Relaxed structures: Sb2Se3

In Sb2Se3, one Se atom in 24 (3-fold site) was replaced by P, Cl or I. All runs used one cell of 40 atoms, in which the atoms and the lattice relaxed.

P substituting for Se (3-fold site) in Sb2Se3 (Pnma), 1 in 24, relaxed in r2SCAN+D3(BJ) (VASP):
40
Lattice="0 -7.9306 0 12.1047 0 0.0311 0.0308 3.9653 11.4002" pbc="T T T"
Sb 1.813 -5.041 0.608
Se 7.599 -4.958 0.584
Se 7.599 -0.99 0.584
Sb 1.813 -0.907 0.608
Se 11.471 -4.941 1.545
Se 11.471 -1.007 1.545
Sb 6.404 -2.974 1.928
Sb 6.397 -6.939 1.966
P 2.554 -6.939 2.238
Se 2.557 -2.974 2.307
Se 8.61 -2.974 3.469
Se 8.619 0.991 3.472
Sb 0.415 0.991 3.652
Sb 0.309 -2.974 3.866
Se 5.45 -4.962 4.207
Se 5.45 -0.986 4.207
Se 1.585 -4.97 5.091
Se 1.585 -0.978 5.091
Sb 7.836 -4.953 5.268
Sb 7.836 -0.995 5.268
Sb 4.32 0.991 6.138
Sb 4.309 -2.974 6.152
Se 10.543 -2.974 6.3
Se 10.515 0.991 6.36
Se 6.693 -2.974 7.204
Se 6.689 0.991 7.215
Sb 11.774 -4.986 7.69
Sb 11.774 -0.962 7.69
Se 3.515 -4.955 7.935
Se 3.515 -0.993 7.935
Se 9.557 -1.018 9.182
Se 9.557 3 9.182
Sb 5.711 -0.989 9.481
Sb 5.711 2.972 9.481
Se 0.627 0.991 9.732
Se 0.657 -2.974 9.868
Se 4.512 -2.974 10.844
Se 4.512 0.991 10.824
Sb 10.434 0.991 10.925
Sb 10.414 -2.974 10.983

P substituting for Se (3-fold site) in Sb2Se3 (Pnma), 1 in 24, relaxed in rev-vdW-DF2 (VASP):
40
Lattice="0 -7.9985 0 11.9952 0 0.0502 0.0486 3.9993 11.3328" pbc="T T T"
Sb 1.836 -5.083 0.594
Se 7.546 -5.002 0.582
Se 7.546 -0.997 0.582
Sb 1.836 -0.916 0.594
Se 11.345 -4.987 1.593
Se 11.345 -1.012 1.593
Sb 6.269 -2.999 1.926
Sb 6.255 -6.999 1.971
P 2.586 -6.999 2.25
Se 2.591 -2.999 2.313
Se 8.584 -2.999 3.415
Se 8.587 1 3.421
Sb 0.374 1 3.635
Sb 0.251 -2.999 3.823
Se 5.381 -5.002 4.163
Se 5.381 -0.997 4.163
Se 1.606 -5.003 5.072
Se 1.606 -0.996 5.072
Sb 7.823 -4.994 5.229
Sb 7.823 -1.005 5.229
Sb 4.228 -2.999 6.146
Sb 4.238 1 6.138
Se 10.431 -2.999 6.278
Se 10.413 1 6.317
Se 6.665 -2.999 7.207
Se 6.663 1 7.22
Sb 11.755 -5.028 7.649
Sb 11.755 -0.97 7.649
Se 3.443 -4.999 7.944
Se 3.443 -1 7.944
Se 9.442 -1.019 9.113
Se 9.442 3.019 9.113
Sb 5.75 -0.998 9.439
Sb 5.75 2.997 9.439
Se 0.673 1 9.675
Se 0.69 -2.999 9.777
Se 4.463 -2.999 10.806
Se 4.468 1 10.781
Sb 10.287 -2.999 10.923
Sb 10.306 1 10.876

Cl substituting for Se (3-fold site) in Sb2Se3 (Pnma), 1 in 24, relaxed in r2SCAN+D3(BJ) (VASP):
40
Lattice="0 -8.0762 0 11.9163 0 0.0311 0.0302 4.0381 11.525" pbc="T T T"
Sb 1.706 -4.972 0.369
Sb 1.706 -1.085 0.369
Se 7.492 -5.048 0.631
Se 7.492 -1.009 0.631
Se 11.272 -5.073 1.491
Se 11.272 -0.984 1.491
Sb 6.294 -7.067 1.92
Sb 6.323 -3.029 1.943
Cl 2.409 -7.067 2.211
Se 2.487 -3.029 2.198
Se 8.478 -3.029 3.536
Se 8.456 1.01 3.531
Sb 0.337 -3.029 3.787
Sb 0.16 1.01 4.149
Se 5.314 -5.045 4.278
Se 5.314 -1.012 4.278
Se 1.541 -5.036 5.098
Se 1.541 -1.021 5.098
Sb 7.684 -5.053 5.316
Sb 7.684 -1.004 5.316
Sb 4.248 -3.029 6.23
Sb 4.256 1.01 6.201
Se 10.459 1.01 6.422
Se 10.428 -3.029 6.458
Se 6.622 -3.029 7.268
Se 6.627 1.01 7.253
Sb 11.645 -4.978 7.765
Sb 11.645 -1.079 7.765
Se 3.479 -5.05 8.008
Se 3.479 -1.007 8.008
Se 9.501 -0.953 9.332
Se 9.501 2.972 9.332
Sb 5.644 -1.018 9.58
Sb 5.644 3.037 9.58
Se 0.682 -3.029 9.976
Se 0.738 1.01 10.15
Se 4.481 -3.029 10.905
Se 4.48 1.01 10.91
Sb 10.227 -3.029 11.117
Sb 10.184 1.01 11.225

Cl substituting for Se (3-fold site) in Sb2Se3 (Pnma), 1 in 24, relaxed in rev-vdW-DF2 (VASP):
40
Lattice="0 -8.1245 0 11.8331 0 0.0289 0.0281 4.0623 11.4367" pbc="T T T"
Sb 1.734 -5.001 0.375
Sb 1.734 -1.092 0.375
Se 7.451 -5.081 0.615
Se 7.451 -1.012 0.615
Se 11.187 -5.101 1.543
Se 11.187 -0.993 1.543
Sb 6.168 -7.109 1.913
Sb 6.199 -3.047 1.937
Cl 2.468 -7.109 2.24
Se 2.521 -3.047 2.225
Se 8.473 -3.047 3.473
Se 8.451 1.016 3.464
Sb 0.253 -3.047 3.735
Sb 0.125 1.016 4.04
Se 5.263 -5.075 4.198
Se 5.263 -1.018 4.198
Se 1.54 -5.071 5.076
Se 1.54 -1.022 5.076
Sb 7.678 -5.086 5.261
Sb 7.678 -1.007 5.261
Sb 4.173 -3.047 6.195
Sb 4.172 1.016 6.168
Se 10.328 -3.047 6.39
Se 10.348 1.016 6.364
Se 6.592 1.016 7.239
Se 6.593 -3.047 7.255
Sb 11.635 -5.015 7.672
Sb 11.635 -1.079 7.672
Se 3.403 -5.081 7.983
Se 3.403 -1.012 7.983
Se 9.387 -0.961 9.232
Se 9.387 2.992 9.232
Sb 5.68 -1.024 9.509
Sb 5.68 3.055 9.509
Se 0.695 -3.047 9.884
Se 0.734 1.016 10.044
Se 4.426 -3.047 10.833
Se 4.43 1.016 10.844
Sb 10.098 -3.047 11.007
Sb 10.057 1.016 11.136

I substituting for Se (3-fold site) in Sb2Se3 (Pnma), 1 in 24, relaxed in rev-vdW-DF2 (VASP):
40
Lattice="0 -8.1208 0 11.912 0 0.0122 0.0118 4.0604 11.51" pbc="T T T"
Sb 1.72 -4.961 0.327
Sb 1.72 -1.13 0.327
Se 7.504 -5.053 0.599
Se 7.504 -1.037 0.599
Se 11.273 -5.099 1.512
Se 11.273 -0.992 1.512
Sb 6.293 -7.106 1.924
Sb 6.236 -3.045 1.962
Se 2.492 -3.045 2.222
I 2.737 -7.106 2.401
Se 8.517 -3.045 3.487
Se 8.539 1.015 3.492
Sb 0.209 -3.045 3.755
Sb 0.035 1.015 4.145
Se 5.331 -5.075 4.213
Se 5.331 -1.015 4.213
Se 1.464 -5.043 5.166
Se 1.464 -1.048 5.166
Sb 7.738 -5.077 5.292
Sb 7.738 -1.014 5.292
Sb 4.209 -3.045 6.208
Sb 4.203 1.015 6.194
Se 10.348 -3.045 6.421
Se 10.369 1.015 6.449
Se 6.63 1.015 7.242
Se 6.63 -3.045 7.271
Sb 11.669 -4.996 7.725
Sb 11.669 -1.094 7.725
Se 3.439 -5.079 7.999
Se 3.439 -1.011 7.999
Se 9.408 -0.979 9.288
Se 9.408 3.009 9.288
Sb 5.718 -1.014 9.533
Sb 5.718 3.044 9.533
Se 0.66 -3.045 9.949
Se 0.662 1.015 10.041
Se 4.494 -3.045 10.847
Se 4.448 1.015 10.885
Sb 10.146 -3.045 11.066
Sb 10.097 1.015 11.172
